Computed properties of Cd2Zn3Te5 (R3m)

This crystal was modelled from Cd2Zn3S5 (R3m; itself made from ZnS by substitution) by replacing S by Te.

How was it computed?
PBEsol: plane-wave DFT (VASP), gave the structure
HSE03: hybrid DFT (VASP), at the PBEsol geometry
SevenNet-l3i5+D3(BJ): machine-learned potential, relaxed for itself

Computing times, on virtual CPUs of a shared server
Method | k-points | One run
PBEsol (VASP) | 6×6×6 | 4.9 min on 1 CPU
rSCAN (VASP) | 6×6×6 | 14 min on 4 CPUs
HSE03 (VASP) | 3×3×3 | 6.2 min on 8 CPUs
SevenNet-l3i5+D3(BJ) | n/a | 1.5 s on 1 CPU
One run is the wall time to compute the 10-atom cell from scratch, at fixed geometry with those k-points, plus any analysis of its bands, orbitals and charges, which differs between methods.

Spin-orbit coupling is left out of the properties listed below, though the crystal holds Te.

Where are the atoms?
data_Cd2Zn3Te5
_symmetry_space_group_name_H-M 'R3m'
_symmetry_Int_Tables_number 160
_cell_length_a 4.398
_cell_length_b 4.398
_cell_length_c 54.425
_cell_angle_alpha 90
_cell_angle_beta 90
_cell_angle_gamma 120
loop_
_atom_site_label
_atom_site_fract_x
_atom_site_fract_y
_atom_site_fract_z
Te1 0 0 0.3148
Te2 0 0 0.9181
Te3 0 0 0.5132
Te4 0 0 0.7831
Te5 0 0 0.053
Zn1 0 0 0.2664
Zn2 0 0 0.4648
Zn3 0 0 0.7348
Cd1 0 0 0.8667
Cd2 0 0 0.0017

What is known of its stability?
At 0 K, PBEsol finds no imaginary vibration at the zone centre.

What does the calculation predict?
Band gap (eV): PBEsol gives 0.76, HSE03 gives 1.55
Formation energy (eV/atom): PBEsol gives −0.370, SevenNet-l3i5+D3(BJ) gives −0.367
Volume per atom (Å³): PBEsol gives 30.38, SevenNet-l3i5+D3(BJ) gives 30.80
Bulk modulus (GPa): SevenNet-l3i5+D3(BJ) gives 44

In PBEsol the gap is direct; the valence edge is mainly Te p; the conduction edge is mainly Zn s and Te s.

What has been measured?
A sample of this composition has been made, with a cell that fits F-43m (Katayama et al., 2003).